Relaxed structures: GaIn2P2As

In GaIn2P2As, one Ga atom in 4 was replaced by Zn, Cd or Pb. All runs used one cell of 24 atoms, in which the atoms and the lattice relaxed.

GaIn2P2As (P3m1), relaxed in PBE+D3(BJ) (CP2K):
{"group": "P3m1", "cell": {"a": 4.133, "c": 10.103}, "sites": [["As", "1c", "2/3", "1/3", 0.0707], ["Ga", "1a", 0, 0, 0.9945], ["In", "1b", "1/3", "2/3", 0.6726], ["In", "1c", "2/3", "1/3", 0.3324], ["P", "1a", 0, 0, 0.7599], ["P", "1b", "1/3", "2/3", 0.4199]]}

Zn substituting for Ga in GaIn2P2As (P3m1), 1 in 4, relaxed in LDA (Quantum ESPRESSO):
{"group": "P3m1", "cell": {"a": 8.108, "c": 9.988}, "sites": [["As", "1b", "1/3", "2/3", 0.93], ["As", "3d", 0.3294, 0.1647, 0.929], ["Ga", "3d", 0.5019, 0.0039, 0.0045], ["In", "1b", "1/3", "2/3", 0.6694], ["In", "1c", "2/3", "1/3", 0.3255], ["In", "3d", 0.1653, 0.3306, 0.3289], ["In", "3d", 0.3351, 0.1676, 0.6696], ["P", "1a", 0, 0, 0.2379], ["P", "1c", "2/3", "1/3", 0.5766], ["P", "3d", 0.0012, 0.5006, 0.2385], ["P", "3d", 0.1667, 0.3334, 0.5804], ["Zn", "1a", 0, 0, 0.0081]]}

Zn substituting for Ga in GaIn2P2As (P3m1), 1 in 4, relaxed in PBE+D3(BJ) (CP2K):
{"group": "P3m1", "cell": {"a": 8.236, "c": 10.14}, "sites": [["As", "1b", "1/3", "2/3", 0.931], ["As", "3d", 0.3293, 0.1646, 0.9285], ["Ga", "3d", 0.5028, 0.0056, 0.0038], ["In", "1b", "1/3", "2/3", 0.6706], ["In", "1c", "2/3", "1/3", 0.3256], ["In", "3d", 0.1658, 0.3315, 0.3288], ["In", "3d", 0.3349, 0.1674, 0.6691], ["P", "1a", 0, 0, 0.24], ["P", "1c", "2/3", "1/3", 0.5767], ["P", "3d", 0.0009, 0.5004, 0.238], ["P", "3d", 0.167, 0.334, 0.5804], ["Zn", "1a", 0, 0, 0.0101]]}

Cd substituting for Ga in GaIn2P2As (P3m1), 1 in 4, relaxed in LDA (Quantum ESPRESSO):
{"group": "P3m1", "cell": {"a": 8.157, "c": 10.039}, "sites": [["As", "1b", "1/3", "2/3", 0.9312], ["As", "3d", 0.3449, 0.1725, 0.9234], ["Cd", "1a", 0, 0, 0.0083], ["Ga", "3d", 0.501, 0.002, 0.0056], ["In", "1b", "1/3", "2/3", 0.6723], ["In", "1c", "2/3", "1/3", 0.3213], ["In", "3d", 0.1672, 0.3344, 0.3316], ["In", "3d", 0.3374, 0.1687, 0.6652], ["P", "1a", 0, 0, 0.2538], ["P", "1c", "2/3", "1/3", 0.5709], ["P", "3d", 0.0019, 0.5009, 0.2388], ["P", "3d", 0.1678, 0.3356, 0.5827]]}

Cd substituting for Ga in GaIn2P2As (P3m1), 1 in 4, relaxed in PBE+D3(BJ) (CP2K):
{"group": "P3m1", "cell": {"a": 8.289, "c": 10.197}, "sites": [["As", "1b", "1/3", "2/3", 0.9315], ["As", "3d", 0.3445, 0.1723, 0.9231], ["Cd", "1a", 0, 0, 0.0111], ["Ga", "3d", 0.5012, 0.0024, 0.0045], ["In", "1b", "1/3", "2/3", 0.6728], ["In", "1c", "2/3", "1/3", 0.3211], ["In", "3d", 0.1676, 0.3353, 0.3318], ["In", "3d", 0.3373, 0.1687, 0.6649], ["P", "1a", 0, 0, 0.2565], ["P", "1c", "2/3", "1/3", 0.5709], ["P", "3d", 0.0017, 0.5009, 0.2381], ["P", "3d", 0.168, 0.336, 0.583]]}

Pb substituting for Ga in GaIn2P2As (P3m1), 1 in 4, relaxed in LDA (Quantum ESPRESSO):
{"group": "P3m1", "cell": {"a": 8.253, "c": 10.03}, "sites": [["As", "1b", "1/3", "2/3", 0.9306], ["As", "3d", 0.366, 0.183, 0.9221], ["Ga", "3d", 0.004, 0.502, 0.0087], ["In", "1b", "1/3", "2/3", 0.6706], ["In", "1c", "2/3", "1/3", 0.3204], ["In", "3d", 0.1684, 0.3369, 0.3319], ["In", "3d", 0.3382, 0.1691, 0.6618], ["P", "1a", 0, 0, 0.2592], ["P", "1c", "2/3", "1/3", 0.5707], ["P", "3d", 0.0014, 0.5007, 0.2417], ["P", "3d", 0.1675, 0.335, 0.5843], ["Pb", "1a", 0, 0, 0.997]]}

Pb substituting for Ga in GaIn2P2As (P3m1), 1 in 4, relaxed in PBE+D3(BJ) (CP2K):
{"group": "P3m1", "cell": {"a": 8.382, "c": 10.195}, "sites": [["As", "1b", "1/3", "2/3", 0.9302], ["As", "3d", 0.366, 0.183, 0.9221], ["Ga", "3d", 0.0049, 0.5024, 0.0093], ["In", "1b", "1/3", "2/3", 0.6702], ["In", "1c", "2/3", "1/3", 0.3198], ["In", "3d", 0.1684, 0.3367, 0.3323], ["In", "3d", 0.3385, 0.1693, 0.6616], ["P", "1a", 0, 0, 0.2591], ["P", "1c", "2/3", "1/3", 0.57], ["P", "3d", 0.0017, 0.5008, 0.2418], ["P", "3d", 0.1675, 0.335, 0.5843], ["Pb", "1a", 0, 0, 0.9964]]}
